Relaxed structures: RuO2

In RuO2, every Ru atom was replaced by Os or Ir. Each began in the structure of RuO2, and the atoms and the lattice relaxed within its symmetry.

RuO2 (Pa-3), relaxed in rev-vdW-DF2 (VASP):
{"group": "Pa-3", "cell": {"a": 4.852}, "sites": [["O", "8c", 0.1487, 0.6487, 0.8513], ["Ru", "4a", 0, 0, 0]]}

RuO2 (Pa-3), relaxed in vdW-DF3-opt2 (Quantum ESPRESSO):
{"group": "Pa-3", "cell": {"a": 4.85}, "sites": [["O", "8c", 0.1485, 0.6485, 0.8515], ["Ru", "4a", 0, 0, 0]]}

RuO2 (Pa-3), relaxed in SCAN (VASP):
{"group": "Pa-3", "cell": {"a": 4.834}, "sites": [["O", "8c", 0.1488, 0.6488, 0.8512], ["Ru", "4a", 0, 0, 0]]}

RuO2 (Pa-3), relaxed in vdW-DF (SIESTA):
{"group": "Pa-3", "cell": {"a": 4.94}, "sites": [["O", "8c", 0.1482, 0.6482, 0.8518], ["Ru", "4a", 0, 0, 0]]}

OsO2 (Pa-3), relaxed in r2SCAN (our DFT code):
{"group": "Pa-3", "cell": {"a": 4.879}, "sites": [["O", "8c", 0.1508, 0.6508, 0.8492], ["Os", "4a", 0, 0, 0]]}

OsO2 (Pa-3), relaxed in PBEsol (our DFT code):
{"group": "Pa-3", "cell": {"a": 4.862}, "sites": [["O", "8c", 0.1506, 0.6506, 0.8494], ["Os", "4a", 0, 0, 0]]}

OsO2 (Pa-3), relaxed in vdW-DF3-opt2 (Quantum ESPRESSO):
{"group": "Pa-3", "cell": {"a": 4.896}, "sites": [["O", "8c", 0.1504, 0.6504, 0.8496], ["Os", "4a", 0, 0, 0]]}

OsO2 (Pa-3), relaxed in SCAN (VASP):
{"group": "Pa-3", "cell": {"a": 4.885}, "sites": [["O", "8c", 0.1497, 0.6497, 0.8503], ["Os", "4a", 0, 0, 0]]}

OsO2 (Pa-3), relaxed in HSE06 (our DFT code):
{"group": "Pa-3", "cell": {"a": 4.85}, "sites": [["O", "8c", 0.1499, 0.6499, 0.8501], ["Os", "4a", 0, 0, 0]]}

IrO2 (Pa-3), relaxed in rev-vdW-DF2 (VASP):
{"group": "Pa-3", "cell": {"a": 4.911}, "sites": [["Ir", "4a", 0, 0, 0], ["O", "8c", 0.15, 0.65, 0.85]]}

IrO2 (Pa-3), relaxed in vdW-DF3-opt2 (Quantum ESPRESSO):
{"group": "Pa-3", "cell": {"a": 4.901}, "sites": [["Ir", "4a", 0, 0, 0], ["O", "8c", 0.15, 0.65, 0.85]]}

IrO2 (Pa-3), relaxed in SCAN (VASP):
{"group": "Pa-3", "cell": {"a": 4.879}, "sites": [["Ir", "4a", 0, 0, 0], ["O", "8c", 0.1505, 0.6505, 0.8495]]}

IrO2 (Pa-3), relaxed in vdW-DF (SIESTA):
{"group": "Pa-3", "cell": {"a": 4.972}, "sites": [["Ir", "4a", 0, 0, 0], ["O", "8c", 0.1492, 0.6492, 0.8508]]}
